Relaxed structures: Hf3N2O3

In Hf3N2O3, one N atom in 8 (3-fold site) was replaced by C, P or S. All runs used one cell of 32 atoms, in which the atoms and the lattice relaxed.

Hf3N2O3 (Cmc21), relaxed in r2SCAN:
{"group": "Cmc2_1", "cell": {"a": 3.939, "b": 10.622, "c": 10.708}, "sites": [["Hf", "4a", 0, 0.1362, 0.0006], ["Hf", "4a", 0, 0.1362, 0.3857], ["Hf", "4a", 0, 0.1847, 0.6955], ["N", "4a", 0, 0.0476, 0.8323], ["N", "4a", 0, 0.2939, 0.5219], ["O", "4a", 0, 0.0438, 0.5637], ["O", "4a", 0, 0.2454, 0.2073], ["O", "4a", 0, 0.3091, 0.8651]]}

C substituting for N (3-fold site) in Hf3N2O3 (Cmc21), 1 in 8, spin-polarized, relaxed in r2SCAN:
32
Lattice="1.9622 5.3379 -0.0298 -7.8647 0.006 -0.0026 3.936 -0.0647 10.7685" pbc="T T T"
Hf -3.923 1.433 -0.005
Hf -0.012 1.403 0.047
N -1.954 2.183 0.226
N -5.911 2.14 0.256
O 1.928 4.825 0.685
O -1.955 4.857 0.652
Hf -1.962 3.366 2.084
Hf 1.957 3.351 2.103
O -3.931 2.629 2.208
O -0.005 2.615 2.247
N -1.943 4.831 3.535
N 1.95 4.819 3.559
O -1.966 2.049 3.907
O 1.961 2.034 3.923
Hf -3.929 1.459 4.121
Hf -0.009 1.446 4.154
Hf -1.958 3.914 5.352
Hf 1.956 3.875 5.36
N -0.009 3.116 5.62
N -3.923 3.166 5.577
O -3.957 0.51 5.995
O -0.005 0.451 6.058
Hf -3.93 2.009 7.429
Hf -0.001 1.917 7.482
O -1.959 2.631 7.619
O 1.959 2.689 7.597
C -3.884 0.408 8.891
N 0.002 0.434 8.954
O 0.008 3.187 9.337
O 3.931 3.274 9.293
Hf 1.971 3.818 9.522
Hf -1.969 3.732 9.557

C substituting for N (3-fold site) in Hf3N2O3 (Cmc21), 1 in 8, spin-polarized, relaxed in PBEsol:
32
Lattice="1.9561 5.3166 -0.0271 -7.8537 0.0108 -0.005 3.9337 -0.063 10.7122" pbc="T T T"
Hf -3.919 1.436 -0.009
Hf -0.013 1.4 0.049
N -5.903 2.142 0.244
N -1.951 2.179 0.217
O -1.96 4.845 0.657
O 1.902 4.81 0.692
Hf -1.961 3.345 2.075
Hf 1.951 3.326 2.096
O -3.927 2.614 2.193
O -0.007 2.594 2.23
N -1.931 4.809 3.519
N 1.952 4.795 3.54
O -1.965 2.034 3.888
O 1.956 2.017 3.902
Hf -0.012 1.439 4.14
Hf -3.928 1.454 4.108
Hf -1.957 3.892 5.33
Hf 1.954 3.853 5.335
N -3.918 3.15 5.541
N -0.007 3.102 5.583
O -0.011 0.445 6.033
O -3.984 0.502 5.978
Hf -0.004 1.925 7.443
Hf -3.924 2.017 7.394
O -1.954 2.654 7.564
O 1.955 2.687 7.552
C -3.812 0.424 8.848
N 0.003 0.439 8.901
O 3.928 3.283 9.23
O 0.01 3.179 9.287
Hf -1.965 3.733 9.513
Hf 1.968 3.807 9.478

P substituting for N (3-fold site) in Hf3N2O3 (Cmc21), 1 in 8, relaxed in r2SCAN:
32
Lattice="1.9238 5.3777 -0.072 -7.8373 0.0532 0.035 3.8712 -0.1543 10.7598" pbc="T T T"
Hf -3.92 1.441 0.049
Hf -0.121 1.388 0.029
N -5.923 2.141 0.3
N -1.994 2.243 0.287
O -5.796 4.869 0.635
O -1.846 4.914 0.646
Hf -1.954 3.417 2.086
Hf 1.939 3.378 2.091
O -0.015 2.605 2.211
O -3.941 2.702 2.234
N -2.019 4.913 3.527
N 1.837 4.856 3.525
O -1.963 2.116 3.878
O 1.937 2.057 3.922
Hf -3.91 1.516 4.108
Hf -0.03 1.455 4.155
Hf -1.942 4.025 5.348
Hf 1.901 3.91 5.357
N -0.059 3.13 5.619
N -3.924 3.249 5.579
O -3.673 0.606 5.963
O 0.059 0.46 6.053
Hf -3.922 2.12 7.354
Hf 0.024 1.877 7.513
O 1.923 2.897 7.511
O -1.94 2.487 7.69
P 3.015 0.109 8.59
N -0.143 0.39 8.993
O 3.844 2.864 9.37
O 0.002 3.158 9.371
Hf 1.958 3.802 9.495
Hf -2.001 3.549 9.63

P substituting for N (3-fold site) in Hf3N2O3 (Cmc21), 1 in 8, relaxed in PBEsol:
32
Lattice="1.8292 5.3265 -0.0344 -7.779 0.17 0.0426 3.8341 -0.1335 10.6672" pbc="T T T"
Hf -0.177 1.407 0.097
Hf -3.937 1.542 0.057
N -5.918 2.259 0.318
N -2.018 2.353 0.275
O -5.748 4.95 0.641
O -1.804 4.979 0.684
Hf 1.909 3.347 2.085
Hf -1.965 3.467 2.092
O -0.057 2.581 2.18
O -3.937 2.754 2.24
N 1.761 4.832 3.508
N -2.082 4.93 3.552
O 1.888 2.034 3.883
O -1.986 2.148 3.878
Hf -0.065 1.465 4.144
Hf -3.927 1.568 4.112
Hf 1.861 3.896 5.338
Hf -1.972 4.01 5.357
N -0.079 3.14 5.581
N -3.95 3.267 5.561
O 0.066 0.486 6.022
O -3.68 0.627 5.986
Hf -3.965 2.156 7.329
Hf -0.002 1.946 7.475
O 1.893 2.945 7.469
O -1.974 2.634 7.577
P 2.672 0.096 8.597
N -0.321 0.508 8.934
O 3.808 2.739 9.291
O -0.025 3.263 9.281
Hf 1.992 3.896 9.427
Hf -2.021 3.666 9.544

S substituting for N (3-fold site) in Hf3N2O3 (Cmc21), 1 in 8, relaxed in r2SCAN:
32
Lattice="1.9433 5.3623 -0.0795 -7.8508 0.0292 0.0241 3.8925 -0.163 10.7949" pbc="T T T"
Hf -3.911 1.413 0.012
Hf -0.056 1.405 0.036
N -1.984 2.217 0.25
N -5.911 2.111 0.279
O -1.844 4.877 0.635
O 1.875 4.826 0.677
Hf 1.941 3.335 2.099
Hf -1.94 3.371 2.055
O -0.003 2.523 2.201
O -3.925 2.666 2.241
N 1.878 4.81 3.544
N -1.958 4.877 3.505
O 1.957 2.019 3.948
O -1.949 2.094 3.897
Hf -3.9 1.48 4.105
Hf -0.013 1.415 4.164
Hf -1.914 3.971 5.312
Hf 1.913 3.88 5.364
N -0.036 3.105 5.627
N -3.906 3.229 5.592
O -3.718 0.561 5.993
O 0.022 0.44 6.074
Hf -3.902 2.117 7.338
Hf 0.015 1.871 7.522
O 1.942 2.818 7.537
O -1.943 2.53 7.686
S 3.108 0.172 8.644
N -0.075 0.351 8.989
O 3.893 2.945 9.362
O 0.004 3.12 9.382
Hf 1.965 3.757 9.522
Hf -1.958 3.574 9.716

S substituting for N (3-fold site) in Hf3N2O3 (Cmc21), 1 in 8, relaxed in PBEsol:
32
Lattice="1.9291 5.3283 -0.052 -7.8585 0.0527 0.0298 3.8888 -0.1168 10.6997" pbc="T T T"
Hf -3.933 1.442 0.015
Hf -0.083 1.446 0.102
N -5.921 2.145 0.288
N -2.007 2.235 0.259
O 1.977 4.814 0.64
O -1.827 4.876 0.658
Hf 1.953 3.322 2.097
Hf -1.956 3.378 2.069
O -0.012 2.525 2.162
O -3.937 2.674 2.244
N 1.856 4.802 3.515
N -1.998 4.866 3.519
O 1.95 2.012 3.898
O -1.955 2.086 3.882
Hf -0.016 1.43 4.148
Hf -3.913 1.5 4.101
Hf -1.932 3.947 5.315
Hf 1.917 3.863 5.332
N -0.036 3.109 5.585
N -3.931 3.216 5.555
O 0.063 0.453 6.031
O -3.726 0.557 5.997
Hf -3.919 2.12 7.307
Hf 0.013 1.917 7.46
O 1.944 2.844 7.481
O -1.955 2.609 7.604
S 2.958 0.218 8.628
N -0.162 0.415 8.912
O 3.887 2.929 9.305
O -0.002 3.18 9.29
Hf 1.956 3.791 9.455
Hf -1.972 3.606 9.617
